Relaxed structures: WRu5Si4

One point defect at a time was put into WRu5Si4: Ru vacancy (8-fold site); Si-on-Ru antisite (14-fold site); Ru-on-W antisite. The perfect cell has 40 atoms. Its lattice was held, and the atoms relaxed.

WRu5Si4 (P4/mmm), relaxed in r2SCAN+D3(BJ):
{"group": "P4/mmm", "cell": {"a": 2.87, "c": 15.335}, "sites": [["Ru", "1d", 0.5, 0.5, 0.5], ["Ru", "2h", 0.5, 0.5, 0.1225], ["Ru", "2h", 0.5, 0.5, 0.3112], ["Si", "2g", 0, 0, 0.2108], ["Si", "2g", 0, 0, 0.4041], ["W", "1a", 0, 0, 0]]}

A neutral Ru vacancy (8-fold site) in WRu5Si4 (P4/mmm), 40-atom cell, relaxed in r2SCAN:
{"group": "I4/mmm", "cell": {"a": 5.765, "c": 30.794}, "sites": [["Ru", "2a", 0, 0, 0], ["Ru", "4c", 0, 0.5, 0], ["Ru", "4e", 0, 0, 0.0939], ["Ru", "4e", 0, 0, 0.1888], ["Ru", "4e", 0, 0, 0.3116], ["Ru", "4e", 0, 0, 0.4068], ["Ru", "8g", 0, 0.5, 0.0937], ["Ru", "8g", 0, 0.5, 0.1884], ["Si", "16m", 0.2469, 0.2469, 0.4525], ["Si", "16m", 0.2491, 0.2491, 0.1444], ["W", "8f", 0.25, 0.25, 0.25]]}

A neutral Ru vacancy (8-fold site) in WRu5Si4 (P4/mmm), 40-atom cell, relaxed in PBEsol:
{"group": "I4/mmm", "cell": {"a": 5.756, "c": 30.717}, "sites": [["Ru", "2a", 0, 0, 0], ["Ru", "4c", 0, 0.5, 0], ["Ru", "4e", 0, 0, 0.0942], ["Ru", "4e", 0, 0, 0.1894], ["Ru", "4e", 0, 0, 0.3108], ["Ru", "4e", 0, 0, 0.406], ["Ru", "8g", 0, 0.5, 0.094], ["Ru", "8g", 0, 0.5, 0.189], ["Si", "16m", 0.246, 0.246, 0.4527], ["Si", "16m", 0.249, 0.249, 0.1444], ["W", "8f", 0.25, 0.25, 0.25]]}

A neutral Si-on-Ru antisite (14-fold site) in WRu5Si4 (P4/mmm), 40-atom cell, relaxed in r2SCAN:
{"group": "I4mm", "cell": {"a": 5.765, "c": 30.794}, "sites": [["Ru", "2a", 0, 0, 0.0004], ["Ru", "2a", 0, 0, 0.0946], ["Ru", "2a", 0, 0, 0.1888], ["Ru", "2a", 0, 0, 0.315], ["Ru", "2a", 0, 0, 0.4999], ["Ru", "2a", 0, 0, 0.5945], ["Ru", "2a", 0, 0, 0.6889], ["Ru", "2a", 0, 0, 0.8091], ["Ru", "2a", 0, 0, 0.9052], ["Ru", "4b", 0, 0.5, 0.0943], ["Ru", "4b", 0, 0.5, 0.1885], ["Ru", "4b", 0, 0.5, 0.3119], ["Ru", "4b", 0, 0.5, 0.4063], ["Ru", "4b", 0, 0.5, 0.5], ["Si", "2a", 0, 0, 0.4013], ["Si", "8c", 0.24, 0.24, 0.8537], ["Si", "8c", 0.2488, 0.2488, 0.9536], ["Si", "8c", 0.2499, 0.2499, 0.6447], ["Si", "8c", 0.25, 0.25, 0.0488], ["W", "8c", 0.2487, 0.2487, 0.2493]]}

A neutral Si-on-Ru antisite (14-fold site) in WRu5Si4 (P4/mmm), 40-atom cell, relaxed in PBEsol:
{"group": "I4mm", "cell": {"a": 5.756, "c": 30.717}, "sites": [["Ru", "2a", 0, 0, 0.0006], ["Ru", "2a", 0, 0, 0.0949], ["Ru", "2a", 0, 0, 0.1892], ["Ru", "2a", 0, 0, 0.3138], ["Ru", "2a", 0, 0, 0.5001], ["Ru", "2a", 0, 0, 0.5948], ["Ru", "2a", 0, 0, 0.6892], ["Ru", "2a", 0, 0, 0.8087], ["Ru", "2a", 0, 0, 0.9052], ["Ru", "4b", 0, 0.5, 0.0001], ["Ru", "4b", 0, 0.5, 0.0945], ["Ru", "4b", 0, 0.5, 0.1888], ["Ru", "4b", 0, 0.5, 0.3115], ["Ru", "4b", 0, 0.5, 0.4062], ["Si", "2a", 0, 0, 0.4012], ["Si", "8c", 0.2405, 0.2405, 0.8534], ["Si", "8c", 0.2484, 0.2484, 0.9536], ["Si", "8c", 0.2499, 0.2499, 0.5489], ["Si", "8c", 0.25, 0.25, 0.1448], ["W", "8c", 0.2489, 0.2489, 0.2493]]}

A neutral Ru-on-W antisite in WRu5Si4 (P4/mmm), 40-atom cell, relaxed in r2SCAN:
{"group": "I4/mmm", "cell": {"a": 5.765, "c": 30.794}, "sites": [["Ru", "2a", 0, 0, 0], ["Ru", "8f", 0.25, 0.25, 0.25], ["Ru", "16m", 0.2479, 0.2479, 0.0605], ["Ru", "16m", 0.2496, 0.2496, 0.3448], ["Si", "4e", 0, 0, 0.1058], ["Si", "4e", 0, 0, 0.2017], ["Si", "4e", 0, 0, 0.298], ["Si", "4e", 0, 0, 0.3957], ["Si", "8g", 0, 0.5, 0.1053], ["Si", "8g", 0, 0.5, 0.2019], ["W", "2b", 0, 0, 0.5], ["W", "4c", 0, 0.5, 0]]}

A neutral Ru-on-W antisite in WRu5Si4 (P4/mmm), 40-atom cell, relaxed in PBEsol:
{"group": "I4/mmm", "cell": {"a": 5.756, "c": 30.717}, "sites": [["Ru", "2a", 0, 0, 0], ["Ru", "8f", 0.25, 0.25, 0.25], ["Ru", "16m", 0.2479, 0.2479, 0.0601], ["Ru", "16m", 0.2496, 0.2496, 0.345], ["Si", "4e", 0, 0, 0.1057], ["Si", "4e", 0, 0, 0.2017], ["Si", "4e", 0, 0, 0.2981], ["Si", "4e", 0, 0, 0.3957], ["Si", "8g", 0, 0.5, 0.1052], ["Si", "8g", 0, 0.5, 0.2019], ["W", "2b", 0, 0, 0.5], ["W", "4c", 0, 0.5, 0]]}

A neutral Ru-on-W antisite in WRu5Si4 (P4/mmm), 40-atom cell, relaxed in r2SCAN+D3(BJ):
{"group": "I4/mmm", "cell": {"a": 5.741, "c": 30.67}, "sites": [["Ru", "2a", 0, 0, 0], ["Ru", "8f", 0.25, 0.25, 0.25], ["Ru", "16m", 0.2479, 0.2479, 0.0605], ["Ru", "16m", 0.2496, 0.2496, 0.3448], ["Si", "4e", 0, 0, 0.1059], ["Si", "4e", 0, 0, 0.2018], ["Si", "4e", 0, 0, 0.298], ["Si", "4e", 0, 0, 0.3956], ["Si", "8g", 0, 0.5, 0.1054], ["Si", "8g", 0, 0.5, 0.202], ["W", "2b", 0, 0, 0.5], ["W", "4c", 0, 0.5, 0]]}
